Relaxed structures: ZrN

One point defect at a time was put into ZrN: N vacancy; Zr vacancy; H interstitial. The perfect cell has 36 atoms. Its lattice was held, and the atoms relaxed.

A neutral N vacancy in ZrN (P63/mmc), 36-atom cell, relaxed in PBE (VASP):
{"group": "R-3m", "cell": {"a": 9.581, "c": 16.486}, "sites": [["N", "3b", 0, 0, 0.5], ["N", "6c", 0, 0, 0.1615], ["N", "6c", 0, 0, 0.3324], ["N", "18f", 0, 0.3343, 0], ["N", "18g", 0, 0.3326, 0.5], ["Zr", "18h", 0.1068, 0.5534, 0.582], ["Zr", "18h", 0.1105, 0.5552, 0.2507], ["Zr", "18h", 0.1108, 0.5554, 0.9158]]}

A neutral Zr vacancy in ZrN (P63/mmc), 36-atom cell, relaxed in PBE (VASP):
{"group": "R3m", "cell": {"a": 9.581, "c": 16.486}, "sites": [["N", "9b", 0.216, 0.432, 0.6086], ["N", "9b", 0.2163, 0.4326, 0.781], ["N", "9b", 0.2203, 0.4405, 0.9457], ["N", "9b", 0.2205, 0.441, 0.11], ["N", "9b", 0.2215, 0.443, 0.4439], ["N", "9b", 0.222, 0.444, 0.2771], ["Zr", "3a", 0, 0, 0.3598], ["Zr", "3a", 0, 0, 0.6951], ["Zr", "9b", 0.1085, 0.2171, 0.8642], ["Zr", "9b", 0.1088, 0.2177, 0.1924], ["Zr", "9b", 0.1098, 0.2195, 0.5265], ["Zr", "18c", 0.007, 0.3356, 0.6948]]}

A neutral H interstitial in ZrN (P63/mmc), 36-atom cell, relaxed in PBE (VASP):
{"group": "R3m", "cell": {"a": 9.581, "c": 16.486}, "sites": [["H", "3a", 0, 0, 0.862], ["N", "9b", 0.2208, 0.4417, 0.4447], ["N", "9b", 0.2211, 0.4422, 0.6132], ["N", "9b", 0.2215, 0.443, 0.779], ["N", "9b", 0.2217, 0.4434, 0.2786], ["N", "9b", 0.2218, 0.1109, 0.4456], ["N", "9b", 0.2221, 0.4443, 0.9458], ["Zr", "3a", 0, 0, 0.0318], ["Zr", "3a", 0, 0, 0.362], ["Zr", "3a", 0, 0, 0.6929], ["Zr", "9b", 0.1105, 0.5552, 0.5288], ["Zr", "9b", 0.1108, 0.2216, 0.5291], ["Zr", "9b", 0.1111, 0.2222, 0.1955], ["Zr", "18c", 0.0001, 0.3331, 0.3622]]}
